Relaxed structures: Ag2ZnSiS2Te2

The S and Te atoms of Ag2ZnSiS2Te2 were arranged in different patterns on the sites that they share. All patterns used one cell of 16 atoms with 8 of these sites, and the atoms and the lattice relaxed.

Ag2ZnSiS2Te2 (Cm), relaxed in PBEsol (VASP):
{"group": "Cm", "cell": {"a": 12.227, "b": 7.949, "c": 7.938, "beta": 90.86}, "sites": [["Ag", "4b", 0.4779, 0.2092, 0.7208], ["Ag", "4b", 0.478, 0.2815, 0.2908], ["S", "2a", 0.1233, 0, 0.2742], ["S", "2a", 0.1299, 0.5, 0.7463], ["S", "4b", 0.3306, 0.2275, 0.5002], ["Si", "2a", 0.2264, 0.5, 0.9762], ["Si", "2a", 0.2319, 0, 0.4908], ["Te", "2a", 0.0997, 0, 0.7337], ["Te", "2a", 0.105, 0.5, 0.2339], ["Te", "4b", 0.353, 0.2531, 0.002], ["Zn", "2a", 0.2179, 0, 0.0168], ["Zn", "2a", 0.2348, 0.5, 0.5004]]}

Ag2ZnSiS2Te2 (Cm), relaxed in r2SCAN (VASP):
{"group": "Cm", "cell": {"a": 12.499, "b": 7.984, "c": 7.962, "beta": 90.83}, "sites": [["Ag", "4b", 0.478, 0.2825, 0.2915], ["Ag", "4b", 0.478, 0.2092, 0.719], ["S", "2a", 0.126, 0, 0.2743], ["S", "2a", 0.1327, 0.5, 0.7502], ["S", "4b", 0.3277, 0.225, 0.5002], ["Si", "2a", 0.2272, 0.5, 0.9777], ["Si", "2a", 0.2313, 0, 0.49], ["Te", "2a", 0.1017, 0, 0.7324], ["Te", "2a", 0.1071, 0.5, 0.2334], ["Te", "4b", 0.351, 0.2543, 0.0017], ["Zn", "2a", 0.2187, 0, 0.0159], ["Zn", "2a", 0.2335, 0.5, 0.5012]]}

Ag2ZnSiS2Te2 (Pm), relaxed in PBEsol (VASP):
{"group": "Pm", "cell": {"a": 7.264, "b": 8.051, "c": 7.297, "beta": 115.37}, "sites": [["Ag", "2c", 0.1551, 0.2505, 0.2427], ["Ag", "2c", 0.8107, 0.2496, 0.8163], ["S", "1a", 0.0493, 0, 0.3914], ["S", "1b", 0.0809, 0.5, 0.4177], ["S", "2c", 0.1626, 0.2721, 0.8769], ["Si", "1a", 0.7211, 0, 0.2834], ["Si", "1b", 0.219, 0.5, 0.7471], ["Te", "1a", 0.6158, 0, 0.9088], ["Te", "1b", 0.6039, 0.5, 0.8956], ["Te", "2c", 0.5818, 0.2413, 0.4024], ["Zn", "1a", 0.2153, 0, 0.7433], ["Zn", "1b", 0.7222, 0.5, 0.2881]]}

Ag2ZnSiS2Te2 (Pm), relaxed in r2SCAN (VASP):
{"group": "Pm", "cell": {"a": 7.384, "b": 8.085, "c": 7.432, "beta": 115.97}, "sites": [["Ag", "2c", 0.1605, 0.2504, 0.2434], ["Ag", "2c", 0.8052, 0.2503, 0.8149], ["S", "1a", 0.047, 0, 0.3951], ["S", "1b", 0.0843, 0.5, 0.4256], ["S", "2c", 0.1559, 0.2743, 0.8698], ["Si", "1a", 0.7235, 0, 0.2842], ["Si", "1b", 0.2186, 0.5, 0.7493], ["Te", "1a", 0.615, 0, 0.9142], ["Te", "1b", 0.5993, 0.5, 0.8972], ["Te", "2c", 0.5865, 0.2408, 0.3988], ["Zn", "1a", 0.2174, 0, 0.7447], ["Zn", "1b", 0.7267, 0.5, 0.2882]]}

Ag2ZnSiS2Te2 (C2), relaxed in HSE06 (VASP):
{"group": "C2", "cell": {"a": 8.049, "b": 12.489, "c": 8.116, "beta": 90.49}, "sites": [["Ag", "2a", 0, 0.2409, 0], ["Ag", "2a", 0, 0.7681, 0], ["Ag", "2b", 0, 0.2742, 0.5], ["Ag", "2b", 0, 0.8088, 0.5], ["S", "4c", 0.0208, 0.9209, 0.7671], ["S", "4c", 0.2458, 0.6248, 0.0192], ["Si", "4c", 0.2393, 0.0218, 0.7683], ["Te", "4c", 0.0107, 0.4023, 0.2345], ["Te", "4c", 0.2397, 0.6377, 0.4849], ["Zn", "4c", 0.235, 0.0226, 0.2331]]}

Ag2ZnSiS2Te2 (C2), relaxed in PBEsol (VASP):
{"group": "C2", "cell": {"a": 7.991, "b": 12.142, "c": 8.064, "beta": 90.76}, "sites": [["Ag", "2a", 0, 0.2356, 0], ["Ag", "2a", 0, 0.7686, 0], ["Ag", "2b", 0, 0.2729, 0.5], ["Ag", "2b", 0, 0.8154, 0.5], ["S", "4c", 0.017, 0.9172, 0.7692], ["S", "4c", 0.2421, 0.6286, 0.0159], ["Si", "4c", 0.2397, 0.0218, 0.7686], ["Te", "4c", 0.0075, 0.3985, 0.2327], ["Te", "4c", 0.2351, 0.6407, 0.488], ["Zn", "4c", 0.2348, 0.023, 0.2325]]}

Ag2ZnSiS2Te2 (C2), relaxed in r2SCAN (VASP):
{"group": "C2", "cell": {"a": 8.024, "b": 12.418, "c": 8.098, "beta": 90.66}, "sites": [["Ag", "2a", 0, 0.2394, 0], ["Ag", "2a", 0, 0.7681, 0], ["Ag", "2b", 0, 0.2736, 0.5], ["Ag", "2b", 0, 0.8116, 0.5], ["S", "4c", 0.0191, 0.9201, 0.7683], ["S", "4c", 0.2445, 0.6255, 0.0171], ["Si", "4c", 0.2394, 0.0218, 0.7691], ["Te", "4c", 0.009, 0.4011, 0.2344], ["Te", "4c", 0.2383, 0.6386, 0.4861], ["Zn", "4c", 0.2348, 0.0227, 0.2336]]}
